Relaxed structures: AlTiGeN

Hydrostatic pressure was applied to AlTiGeN. The atoms and the lattice relaxed at each pressure.

AlTiGeN (P-6m2), unstable to distortion according to a learned potential, relaxed in rev-vdW-DF2 (VASP):
{"group": "P-6m2", "cell": {"a": 3.087, "c": 15.932}, "sites": [["Al", "1d", "1/3", "2/3", 0.5], ["Al", "1e", "2/3", "1/3", 0], ["Ge", "2i", "2/3", "1/3", 0.3689], ["N", "2g", 0, 0, 0.1935], ["Ti", "2h", "1/3", "2/3", 0.1502]]}

AlTiGeN (P-6m2), at 1.5 GPa, relaxed in rev-vdW-DF2 (VASP):
{"group": "P-6m2", "cell": {"a": 3.067, "c": 15.604}, "sites": [["Al", "1d", "1/3", "2/3", 0.5], ["Al", "1e", "2/3", "1/3", 0], ["Ge", "2i", "2/3", "1/3", 0.3658], ["N", "2g", 0, 0, 0.1976], ["Ti", "2h", "1/3", "2/3", 0.1515]]}

AlTiGeN (P-6m2), at 3 GPa, relaxed in rev-vdW-DF2 (VASP):
{"group": "P-6m2", "cell": {"a": 3.049, "c": 15.374}, "sites": [["Al", "1d", "1/3", "2/3", 0.5], ["Al", "1e", "2/3", "1/3", 0], ["Ge", "2i", "2/3", "1/3", 0.3637], ["N", "2g", 0, 0, 0.2006], ["Ti", "2h", "1/3", "2/3", 0.1523]]}

AlTiGeN (P-6m2), at 6 GPa, relaxed in rev-vdW-DF2 (VASP):
{"group": "P-6m2", "cell": {"a": 3.016, "c": 15.052}, "sites": [["Al", "1d", "1/3", "2/3", 0.5], ["Al", "1e", "2/3", "1/3", 0], ["Ge", "2i", "2/3", "1/3", 0.3602], ["N", "2g", 0, 0, 0.2052], ["Ti", "2h", "1/3", "2/3", 0.153]]}
